Cubic ScHfGa4 from first principles

ScHfGa4 was modelled from ScHfAl4 (F-43m) by replacing Al by Ga.

r2SCAN: meta-GGA DFT (VASP), gave the structure
PBEsol: plane-wave DFT (VASP), relaxed for itself
RPA@r2SCAN: random-phase approximation (VASP), at the r2SCAN geometry

Computing times, on virtual CPUs of a shared AMD EPYC server
Method | k-points | One run
r2SCAN (VASP) | 10×10×10 | not given
PBEsol (VASP) | 10×10×10 | not given
MN12-L (VASP) | 10×10×10 | not given
HSE06 (our DFT code) | 8×8×8 | 39 s on 8 CPUs
HISS+SOC (our DFT code) | 8×8×8 | 3.3 min on 16 CPUs
RPA@r2SCAN (VASP) | n/a | not given
One run is the wall time to compute the 6-atom cell from scratch, at fixed geometry with those k-points, plus any analysis of its bands, orbitals and charges, which differs between methods. The RPA's time for a cell covers about twenty starts of its program, on the primitive cell and several k-meshes, which count as one run.

The RPA's numerical error is about 5 meV per atom in a crystal with a clear gap and 15 in one without, or at times three times that, so it doesn't resolve smaller differences. Optical values are for the mean permittivity over polarisations, from direct transitions, broadened by 0.1 eV or more, and lack excitons, local fields and phonons. They have a k-mesh of their own (16×16×16), which can leave them a few per cent off. Free electrons have Gaussian fillings of 0.2 eV here, and an assumed damping of 0.1 eV. In tests on known metals, the reflectance of orange or red light was typically 5 points off, but up to 30 in coloured ones such as copper and gold. In tests on known crystals, the index and extinction at 193 nm were typically 0.1 off, and at times 0.6.

The crystal is cubic (F-43m). Its primitive cell in JSON:
{"lattice_angstrom": [[0.0, 3.6957, 3.6957], [3.6957, 0.0, 3.6957], [3.6957, 3.6957, 0.0]], "species": ["Ga", "Ga", "Ga", "Ga", "Sc", "Hf"], "fractional": [[0.3751, 0.8747, 0.3751], [0.3751, 0.3751, 0.8747], [0.3751, 0.3751, 0.3751], [0.8747, 0.3751, 0.3751], [0.0, 0.0, 0.0], [0.75, 0.75, 0.75]]}

At 0 K, PBEsol finds no imaginary vibration at the zone centre.

Formation energy (eV/atom): r2SCAN gives −0.472, PBEsol gives −0.482, RPA@r2SCAN gives −0.430
Volume per atom (Å³): r2SCAN gives 16.83, PBEsol gives 16.57
Reflectance at 589 nm (%): r2SCAN gives 61.0, PBEsol gives 61.3
Refractive index at 589 nm: r2SCAN gives 4.71, PBEsol gives 4.58
Extinction coefficient at 193 nm: r2SCAN gives 2.79, PBEsol gives 2.66

It has no band gap in r2SCAN, and the states at the Fermi level are mainly Hf d and Sc d. It has none in HSE06 or HISS+SOC either.